Computed properties of Na2CoSiO4 (C2/m)

Na2CoSiO4 was derived from Na2CoSnO4 (C2/m; itself made from NaFeO2 by substitution) by replacing Sn by Si.

How was it computed?
The geometry is from PBE (VASP, 520 eV cutoff) under symmetry constraints. Values from the machine-learned potential PET-OMat-S follow a separate relaxation.

Computing times, on virtual CPUs of a shared server
Method | k-points | One run
PBE (VASP) | 11×11×6 | 2.8 min on 8 CPUs
PET-OMat-S | n/a | 1.6 s on 1 CPU
One run is the wall time to compute the 8-atom cell from scratch, at fixed geometry with those k-points, plus any analysis of its bands, orbitals and charges, which differs between methods.

The spins were started parallel, and another order may lie lower.

Where are the atoms?
data_Na2CoSiO4
_symmetry_space_group_name_H-M 'C2/m'
_symmetry_Int_Tables_number 12
_cell_length_a 10.709
_cell_length_b 2.85
_cell_length_c 5.296
_cell_angle_alpha 90
_cell_angle_beta 101
_cell_angle_gamma 90
loop_
_atom_site_label
_atom_site_fract_x
_atom_site_fract_y
_atom_site_fract_z
O1 0.0958 0 0.9034
O2 0.5935 0 0.3216
Na1 0.26 0 0.2589
Co1 0 0 0.5
Si1 0 0.5 0

Na has 6 O at 2.32 to 2.46 Å; Co has 6 O at 2.07 to 2.19 Å; Si has 6 O at 1.80 to 1.88 Å.

What does the calculation predict?
Property | PBE | PET-OMat-S
Band gap (eV) | 0.20 | n/a
Formation energy (eV/atom) | −1.763 | n/a
Spin moment per atom (μB) | 0.37 | n/a
Volume per atom (Å³) | 9.91 | 9.90
Bulk modulus (GPa) | n/a | 121

The PBE gap is so narrow that the bands may be crossed or inverted.

What has been measured?
A sample of this composition has been made, with a cell that fits Pna21 (Trabelsi et al., 2020).

What is known of its stability?
At 0 K, PET-OMat-S finds no imaginary vibration in a supercell of 64 atoms.